Relaxed structures: HfZr4N5

In HfZr4N5, every Zr atom was replaced by Ti or V. Each began in the structure of HfZr4N5, and the atoms and the lattice relaxed within its symmetry.

HfZr4N5 (I4/m), relaxed in LAK (VASP):
{"group": "I4/m", "cell": {"a": 7.292, "c": 4.614}, "sites": [["Hf", "2b", 0, 0, 0.5], ["N", "2a", 0, 0, 0], ["N", "8h", 0.0984, 0.2923, 0.5], ["Zr", "8h", 0.0977, 0.3005, 0]]}

HfTi4N5 (I4/m), relaxed in LAK (VASP):
{"group": "I4/m", "cell": {"a": 6.868, "c": 4.344}, "sites": [["Hf", "2b", 0, 0, 0.5], ["N", "2a", 0, 0, 0], ["N", "8h", 0.1009, 0.3026, 0.5], ["Ti", "8h", 0.0964, 0.3025, 0]]}

HfV4N5 (I4/m), relaxed in PBEsol (VASP):
{"group": "I4/m", "cell": {"a": 6.674, "c": 4.13}, "sites": [["Hf", "2b", 0, 0, 0.5], ["N", "2a", 0, 0, 0], ["N", "8h", 0.1126, 0.3012, 0.5], ["V", "8h", 0.0869, 0.3247, 0]]}

HfV4N5 (I4/m), relaxed in LAK (VASP):
{"group": "I4/m", "cell": {"a": 6.82, "c": 4.165}, "sites": [["Hf", "2b", 0, 0, 0.5], ["N", "2a", 0, 0, 0], ["N", "8h", 0.1119, 0.298, 0.5], ["V", "8h", 0.0843, 0.3288, 0]]}

HfTi4N5 (I4/m), held on the lattice of HfZr4N5, relaxed in r2SCAN (VASP):
{"group": "I4/m", "cell": {"a": 7.23, "c": 4.575}, "sites": [["Hf", "2b", 0, 0, 0.5], ["N", "2a", 0, 0, 0], ["N", "8h", 0.0921, 0.3022, 0.5], ["Ti", "8h", 0.0791, 0.3072, 0]]}

HfTi4N5 (I4/m), held on the lattice of HfZr4N5, relaxed in PBEsol (VASP):
{"group": "I4/m", "cell": {"a": 7.181, "c": 4.543}, "sites": [["Hf", "2b", 0, 0, 0.5], ["N", "2a", 0, 0, 0], ["N", "8h", 0.0935, 0.3032, 0.5], ["Ti", "8h", 0.0811, 0.3067, 0]]}
